Crystal record: YFeNi2Pt2 (Amm2)

This crystal was derived from YFeNi4 (P-6m2) by replacing 50% of the Ni by Pt in an ordered pattern.

Structure relaxed by PBEsol in the program VASP. Also run on that structure: r2SCAN (VASP). Relaxed separately: the machine-learned potential SevenNet-0.

Computing times, on virtual CPUs of a shared AMD EPYC server
Method | k-points | One run
PBEsol (VASP) | 10×10×10 | 2.9 min on 8 CPUs
r2SCAN (VASP) | 10×10×10 | 5.7 min on 16 CPUs
SevenNet-0 | n/a | under 1 s on 1 CPU
One run is the wall time to compute the 6-atom cell from scratch, at fixed geometry with those k-points, plus any analysis of its bands, orbitals and charges, which differs between methods.

A machine-learned potential finds that this structure, once disturbed, distorts and gains at least 6 meV per atom. The density of states is a broadened average over interpolated bands, and can be 20% or more from the value at the Fermi level itself. Bulk YFeNi2Pt2 was computed with parallel spins. At its relaxed geometry under PBEsol, one antiparallel start ends within 15 meV per magnetic atom, so the true order is left open.

Property | PBEsol | SevenNet-0 | r2SCAN
Formation energy (eV/atom) | −0.491 | −0.493 | n/a
Spin moment per atom (μB) | 0.58 | n/a | 0.69
Volume per atom (Å³) | 15.12 | 15.89 | n/a
Bulk modulus (GPa) | n/a | 158 | n/a
Density of states within 0.4 eV of E_F (states/eV per atom) | 1.02 | n/a | 0.76

It has no band gap in PBEsol, and the states at the Fermi level are mainly Ni d and Fe d.

At 0 K, SevenNet-0 finds it unstable, with imaginary vibration in a supercell of 48 atoms (down to 39i cm⁻¹).

The crystal is orthorhombic, Amm2 (No. 38), with a = 4.005 Å, b = 5.325 Å, c = 8.509 Å. Its sites are Fe 2a (0, 0, 0.017); Ni 2a (0, 0, 0.313), 2b (1/2, 0, 0.167); Pt 4e (1/2, 0.248, 0.418); Y 2a (0, 0, 0.667).